Relaxed structures: Mg2Pd

Films of Mg2Pd with (100) faces were cut to different thicknesses. Each has the bulk's composition, and bare surfaces. The in-plane lattice was held at the bulk's, and all atoms relaxed.

Mg2Pd (I4/mcm), relaxed in PBEsol:
{"group": "I4/mcm", "cell": {"a": 6.317, "c": 5.617}, "sites": [["Mg", "8h", 0.1785, 0.3215, 0.5], ["Pd", "4a", 0, 0, 0.25]]}

The (100) surface of Mg2Pd (I4/mcm), 6.3 Å film, relaxed in r2SCAN:
12
Lattice="6.3187 0 0 0 5.6527 0 0 0 18.4133" pbc="T T F"
Mg 5.071 0 6.625
Mg 1.248 2.826 6.625
Pd 3.159 1.413 7.744
Pd 3.159 4.24 7.744
Mg 1.101 0 8.654
Mg 5.217 2.826 8.654
Mg 4.261 0 9.76
Mg 2.058 2.826 9.76
Pd 0 1.413 10.67
Pd 0 4.24 10.67
Mg 1.911 0 11.788
Mg 4.407 2.826 11.788

The (100) surface of Mg2Pd (I4/mcm), 6.3 Å film, relaxed in PBEsol:
12
Lattice="6.3168 0 0 0 5.6168 0 0 0 18.4133" pbc="T T F"
Mg 5.056 0 6.609
Mg 1.261 2.808 6.609
Pd 3.158 1.404 7.751
Pd 3.158 4.213 7.751
Mg 1.094 0 8.648
Mg 5.223 2.808 8.648
Mg 4.252 0 9.765
Mg 2.064 2.808 9.765
Pd 0 1.404 10.663
Pd 0 4.213 10.663
Mg 1.898 0 11.805
Mg 4.419 2.808 11.805

The (100) surface of Mg2Pd (I4/mcm), 9.5 Å film, relaxed in r2SCAN:
18
Lattice="6.3187 0 0 0 5.6527 0 0 0 21.5717" pbc="T T F"
Mg 5.125 0 6.661
Mg 1.194 2.826 6.661
Pd 3.159 1.413 7.713
Pd 3.159 4.24 7.713
Mg 1.13 0 8.708
Mg 5.189 2.826 8.708
Mg 4.288 0 9.684
Mg 2.031 2.826 9.684
Pd 0 1.413 10.786
Pd 0 4.24 10.786
Mg 2.031 0 11.888
Mg 4.288 2.826 11.888
Mg 5.189 0 12.863
Mg 1.13 2.826 12.863
Pd 3.159 1.413 13.858
Pd 3.159 4.24 13.858
Mg 1.194 0 14.911
Mg 5.125 2.826 14.911

The (100) surface of Mg2Pd (I4/mcm), 9.5 Å film, relaxed in PBEsol:
18
Lattice="6.3168 0 0 0 5.6168 0 0 0 21.5717" pbc="T T F"
Mg 5.109 0 6.654
Mg 1.208 2.808 6.654
Pd 3.158 1.404 7.729
Pd 3.158 4.213 7.729
Mg 1.121 0 8.709
Mg 5.196 2.808 8.709
Mg 4.29 0 9.688
Mg 2.027 2.808 9.688
Pd 0 1.404 10.786
Pd 0 4.213 10.786
Mg 2.027 0 11.884
Mg 4.29 2.808 11.884
Mg 5.196 0 12.863
Mg 1.121 2.808 12.863
Pd 3.158 1.404 13.843
Pd 3.158 4.213 13.843
Mg 1.208 0 14.918
Mg 5.109 2.808 14.918

The (100) surface of Mg2Pd (I4/mcm), 12.6 Å film, relaxed in r2SCAN:
24
Lattice="6.3187 0 0 0 5.6527 0 0 0 24.7301" pbc="T T F"
Mg 5.159 0 6.698
Mg 1.16 2.826 6.698
Pd 3.159 1.413 7.704
Pd 3.159 4.24 7.704
Mg 1.145 0 8.722
Mg 5.174 2.826 8.722
Mg 4.264 0 9.698
Mg 2.054 2.826 9.698
Pd 0 1.413 10.77
Pd 0 4.24 10.77
Mg 2.011 0 11.934
Mg 4.308 2.826 11.934
Mg 5.17 0 12.796
Mg 1.148 2.826 12.796
Pd 3.159 1.413 13.96
Pd 3.159 4.24 13.96
Mg 1.105 0 15.032
Mg 5.214 2.826 15.032
Mg 4.304 0 16.008
Mg 2.015 2.826 16.008
Pd 0 1.413 17.026
Pd 0 4.24 17.026
Mg 1.999 0 18.032
Mg 4.319 2.826 18.032

The (100) surface of Mg2Pd (I4/mcm), 12.6 Å film, relaxed in PBEsol:
24
Lattice="6.3168 0 0 0 5.6168 0 0 0 24.7301" pbc="T T F"
Mg 5.142 0 6.692
Mg 1.175 2.808 6.692
Pd 3.158 1.404 7.722
Pd 3.158 4.213 7.722
Mg 1.136 0 8.724
Mg 5.181 2.808 8.724
Mg 4.267 0 9.704
Mg 2.049 2.808 9.704
Pd 0 1.404 10.776
Pd 0 4.213 10.776
Mg 2.009 0 11.933
Mg 4.308 2.808 11.933
Mg 5.167 0 12.797
Mg 1.15 2.808 12.797
Pd 3.158 1.404 13.954
Pd 3.158 4.213 13.954
Mg 1.109 0 15.026
Mg 5.208 2.808 15.026
Mg 4.295 0 16.006
Mg 2.022 2.808 16.006
Pd 0 1.404 17.008
Pd 0 4.213 17.008
Mg 1.984 0 18.038
Mg 4.333 2.808 18.038
